Cubic Mg3Ni20B6 from first principles

The starting structure is Materials Project mp-10117.

Method
VASP relaxed the atoms and the lattice in PBE, with PBE PAW potentials (B, Mg, Ni_pv), a 520 eV cutoff, Gaussian smearing of 0.1 eV and 4×4×4 k-points along the computed cell's own vectors. The spins are collinear and spin–orbit coupling is left out, so no moment has an orbital part. An atom's moment is the part within a sphere round it, so the atoms' moments needn't add up to the cell's.

Computing times, on virtual CPUs of a shared Intel Xeon server
Method | k-points | Work | Runs | Total CPU time
PBE (VASP) | 4×4×4 | 1 cell of 29 atoms, relaxed | 2 | 52 min
A total includes any relaxation, mostly from another method's geometry, and further runs for band edges, spin states, other properties or references, whose cells and meshes can differ.

The PBE formation energy is against the pure elements, each relaxed by the same method, and has no fitted corrections. In a test on known compounds, such values lay typically 0.05 eV per atom from measured enthalpies, and over 0.18 in one case of ten. It doesn't show whether the crystal is stable against other compounds.

Structure
The crystal is cubic (Fm-3m). Its 29-atom cell in JSON:
{"lattice_angstrom": [[0.0, 5.275, 5.275], [5.275, 0.0, 5.275], [5.275, 5.275, 0.0]], "species": ["B", "B", "B", "B", "B", "B", "Mg", "Mg", "Mg", "Ni", "Ni", "Ni", "Ni", "Ni", "Ni", "Ni", "Ni", "Ni", "Ni", "Ni", "Ni", "Ni", "Ni", "Ni", "Ni", "Ni", "Ni", "Ni", "Ni"], "fractional": [[0.7292, 0.2708, 0.7292], [0.2708, 0.7292, 0.2708], [0.2708, 0.7292, 0.7292], [0.2708, 0.2708, 0.7292], [0.7292, 0.7292, 0.2708], [0.7292, 0.2708, 0.2708], [0.75, 0.75, 0.75], [0.25, 0.25, 0.25], [0.0, 0.0, 0.0], [0.3855, 0.3855, 0.8436], [0.6145, 0.6145, 0.6145], [0.0, 0.3405, 0.0], [0.3405, 0.0, 0.0], [0.0, 0.3405, 0.6595], [0.8436, 0.3855, 0.3855], [0.3405, 0.0, 0.6595], [0.0, 0.0, 0.3405], [0.6595, 0.3405, 0.0], [0.0, 0.6595, 0.3405], [0.0, 0.0, 0.6595], [0.3405, 0.6595, 0.0], [0.6595, 0.0, 0.0], [0.0, 0.6595, 0.0], [0.3855, 0.8436, 0.3855], [0.6145, 0.6145, 0.1564], [0.6145, 0.1564, 0.6145], [0.1564, 0.6145, 0.6145], [0.3855, 0.3855, 0.3855], [0.6595, 0.0, 0.3405]]}

Spin moments in μB, in the same order of atoms:
PBE: 0.00 0.00 0.00 0.00 0.00 0.00 0.00 0.00 0.00 0.00 0.00 0.00 0.00 0.00 0.00 0.00 0.00 0.00 0.00 0.00 0.00 0.00 0.00 0.00 0.00 0.00 0.00 0.00 0.00

Results
Property | Method and value
Net spin moment of the 29-atom cell | PBE gives 0.00 μB
Formation energy | PBE gives −0.311 eV/atom
Volume | PBE gives 10.12 Å³ per atom

In PBE the state given has no atom with a moment of 0.1 μB or more, and no gap or one of under 0.1 eV. Its spins started with sizes of 1.5 μB on Ni. The crystal was relaxed from a start with parallel spins. No antiparallel start was tried, and one might keep its moments. The relaxation kept the symmetry of the atoms and their starting spins. Any distortions of under 0.02 Å were then averaged out.

Experiment
The measured lattice constant a is 10.569 Å (Crystallography Open Database entry 1510752, 1963), while PBE gives 10.550 Å.